Relaxed structures: La2Sb

The amount of Ge in strained La2Sb was varied, by putting it in place of one Sb atom in cells of 30 and 12 atoms. In each cell the atoms and the lattice normal to the strained plane relaxed.

La2Sb (I4/mmm), under +1.6% of biaxial strain in the (001) plane, relaxed in PBEsol (VASP):
{"group": "I4/mmm", "cell": {"a": 4.646, "c": 17.83}, "sites": [["La", "4c", 0, 0.5, 0], ["La", "4e", 0, 0, 0.322], ["Sb", "4e", 0, 0, 0.1377]]}

Ge substituting for Sb in La2Sb (I4/mmm), under +1.6% of biaxial strain in the (001) plane, 10% Ge, relaxed in PBEsol (VASP):
{"group": "I4", "cell": {"a": 10.388, "c": 17.727}, "sites": [["Ge", "2a", 0, 0, 0.7325], ["La", "2a", 0, 0, 0.2797], ["La", "2a", 0, 0, 0.914], ["La", "4b", 0, 0.5, 0.0987], ["La", "8c", 0.0986, 0.7083, 0.7769], ["La", "8c", 0.0996, 0.7003, 0.4221], ["La", "8c", 0.1001, 0.2012, 0.6044], ["La", "8c", 0.1008, 0.1988, 0.0993], ["Sb", "2a", 0, 0, 0.4651], ["Sb", "8c", 0.0962, 0.7, 0.2381], ["Sb", "8c", 0.1001, 0.7001, 0.9621]]}

Ge substituting for Sb in La2Sb (I4/mmm), under +1.6% of biaxial strain in the (001) plane, 25% Ge, relaxed in PBEsol (VASP):
12
Lattice="-4.6456 -4.6456 0 -4.6456 4.6456 0 -2.3228 -2.3228 -8.7567" pbc="T T T"
Sb -6.968 -2.323 -6.396
Sb -2.323 -2.323 -6.316
La -4.646 0 -5.65
La -4.646 -4.646 -5.515
La -6.968 -2.323 -3.109
La -2.323 -2.323 -3.067
Ge -4.646 -4.646 -2.383
Sb -4.646 0 -2.391
La -4.646 -2.428 -0.05
La -7.074 0 -0.05
La -2.217 0 -0.05
La -4.645 2.428 -0.05
